Relaxed structures: LuAlO3

Hydrostatic pressure was applied to LuAlO3. The atoms and the lattice relaxed at each pressure.

LuAlO3 (C2/m), at 2 GPa, relaxed in PBE (VASP):
{"group": "C2/m", "cell": {"a": 11.274, "b": 3.125, "c": 6.769, "beta": 104.53}, "sites": [["Al", "4i", 0.1638, 0.5, 0.3529], ["Lu", "4i", 0.1236, 0, 0.8303], ["O", "4i", 0.0057, 0.5, 0.2201], ["O", "4i", 0.1631, 0, 0.5205], ["O", "4i", 0.2153, 0, 0.1627]]}

LuAlO3 (C2/m), at 4 GPa, relaxed in PBE (VASP):
{"group": "C2/m", "cell": {"a": 11.23, "b": 3.109, "c": 6.726, "beta": 104.12}, "sites": [["Al", "4i", 0.1643, 0.5, 0.3526], ["Lu", "4i", 0.1229, 0, 0.8315], ["O", "4i", 0.0066, 0.5, 0.2186], ["O", "4i", 0.1625, 0, 0.5209], ["O", "4i", 0.2157, 0, 0.1636]]}

LuAlO3 (C2/m), at 6 GPa, relaxed in PBE (VASP):
{"group": "C2/m", "cell": {"a": 11.183, "b": 3.093, "c": 6.684, "beta": 103.65}, "sites": [["Al", "4i", 0.1648, 0.5, 0.3526], ["Lu", "4i", 0.1222, 0, 0.8331], ["O", "4i", 0.0076, 0.5, 0.2172], ["O", "4i", 0.1619, 0, 0.5214], ["O", "4i", 0.2164, 0, 0.1645]]}
